Relaxed structures: Mn2FeNi

Films of Mn2FeNi with (110) faces were cut to different thicknesses. Each has the bulk's composition, and bare surfaces. The in-plane lattice was held at the bulk's, and all atoms relaxed.

Mn2FeNi (P4/mmm), spin-polarized, relaxed in LDA (SIESTA):
{"group": "P4/mmm", "cell": {"a": 2.808, "c": 5.434}, "sites": [["Fe", "1d", 0.5, 0.5, 0.5], ["Mn", "2g", 0, 0, 0.2568], ["Ni", "1c", 0.5, 0.5, 0]]}

The (110) surface of Mn2FeNi (P4/mmm), 4.0 Å film, spin-polarized, relaxed in PBEsol (VASP):
8
Lattice="5.5951 0 0 0 4.0075 0 0 0 15.0021" pbc="T T F"
Mn 1.32 2.004 6.19
Mn 4.275 2.004 6.19
Ni 0 0 6.708
Fe 2.798 0 6.857
Fe 2.798 2.004 8.145
Ni 0 2.004 8.294
Mn 1.32 0 8.812
Mn 4.275 0 8.812

The (110) surface of Mn2FeNi (P4/mmm), 8.0 Å film, spin-polarized, relaxed in PBEsol (VASP) (doubtful):
16
Lattice="5.5951 0 0 0 4.0075 0 0 0 19.0063" pbc="T T F"
Mn 1.413 2.004 6.371
Mn 4.182 2.004 6.371
Ni 0 0 6.659
Fe 2.798 0 6.743
Ni 0 2.004 8.428
Fe 2.798 2.004 8.493
Mn 1.41 0 8.557
Mn 4.185 0 8.557
Mn 1.41 2.004 10.449
Mn 4.185 2.004 10.449
Fe 2.798 0 10.513
Ni 0 0 10.578
Ni 0 2.004 12.347
Fe 2.798 2.004 12.263
Mn 1.413 0 12.635
Mn 4.182 0 12.635
